Relaxed structures: ZrP

One point defect at a time was put into ZrP: P vacancy; Zr vacancy. The perfect cell has 32 atoms. Its lattice was held, and the atoms relaxed.

A neutral P vacancy in ZrP (Fm-3m), 32-atom cell, relaxed in r2SCAN (VASP):
{"group": "Im-3m", "cell": {"a": 10.58}, "sites": [["P", "6b", 0, 0, 0.5], ["P", "24h", 0, 0.2483, 0.2483], ["Zr", "8c", 0.25, 0.25, 0.25], ["Zr", "12d", 0, 0.25, 0.5], ["Zr", "12e", 0, 0, 0.2625]]}

A neutral P vacancy in ZrP (Fm-3m), 32-atom cell, relaxed in PBEsol (Quantum ESPRESSO):
{"group": "Im-3m", "cell": {"a": 10.466}, "sites": [["P", "6b", 0, 0, 0.5], ["P", "24h", 0, 0.2484, 0.2484], ["Zr", "8c", 0.25, 0.25, 0.25], ["Zr", "12d", 0, 0.25, 0.5], ["Zr", "12e", 0, 0, 0.2616]]}

A neutral Zr vacancy in ZrP (Fm-3m), 32-atom cell, relaxed in r2SCAN (VASP):
{"group": "Im-3m", "cell": {"a": 10.58}, "sites": [["P", "8c", 0.25, 0.25, 0.25], ["P", "12d", 0, 0.25, 0.5], ["P", "12e", 0, 0, 0.2452], ["Zr", "6b", 0, 0, 0.5], ["Zr", "24h", 0, 0.2487, 0.2487]]}

A neutral Zr vacancy in ZrP (Fm-3m), 32-atom cell, relaxed in PBEsol (Quantum ESPRESSO):
{"group": "Im-3m", "cell": {"a": 10.466}, "sites": [["P", "8c", 0.25, 0.25, 0.25], ["P", "12d", 0, 0.25, 0.5], ["P", "12e", 0, 0, 0.2419], ["Zr", "6b", 0, 0, 0.5], ["Zr", "24h", 0, 0.2495, 0.2495]]}
